Relaxed structures: Fe2AlB2

Biaxial strain was applied to Fe2AlB2 in the (001) plane. Positive strain is tensile. The atoms and the rest of the lattice relaxed, so that the only stress is the imposed one.

Fe2AlB2 (Cmmm), +0.8% biaxial strain in the (001) plane, spin-polarized, relaxed in PBEsol (VASP):
{"group": "Cmmm", "cell": {"a": 2.918, "b": 11.085, "c": 2.776}, "sites": [["Al", "2a", 0, 0, 0], ["B", "4i", 0, 0.2061, 0], ["Fe", "4j", 0, 0.3536, 0.5]]}

Fe2AlB2 (Cmmm), +1.6% biaxial strain in the (001) plane, spin-polarized, relaxed in PBEsol (VASP):
{"group": "Cmmm", "cell": {"a": 2.941, "b": 11.173, "c": 2.757}, "sites": [["Al", "2a", 0, 0, 0], ["B", "4i", 0, 0.2064, 0], ["Fe", "4j", 0, 0.3533, 0.5]]}

Fe2AlB2 (Cmmm), +2.4% biaxial strain in the (001) plane, spin-polarized, relaxed in PBEsol (VASP):
{"group": "Cmmm", "cell": {"a": 2.964, "b": 11.261, "c": 2.735}, "sites": [["Al", "2a", 0, 0, 0], ["B", "4i", 0, 0.2067, 0], ["Fe", "4j", 0, 0.3532, 0.5]]}

Fe2AlB2 (Cmmm), +2.4% biaxial strain in the (001) plane, other dimensions held, spin-polarized, relaxed in PBEsol (VASP):
{"group": "Cmmm", "cell": {"a": 2.964, "b": 11.261, "c": 2.795}, "sites": [["Al", "2a", 0, 0, 0], ["B", "4i", 0, 0.2069, 0], ["Fe", "4j", 0, 0.3519, 0.5]]}
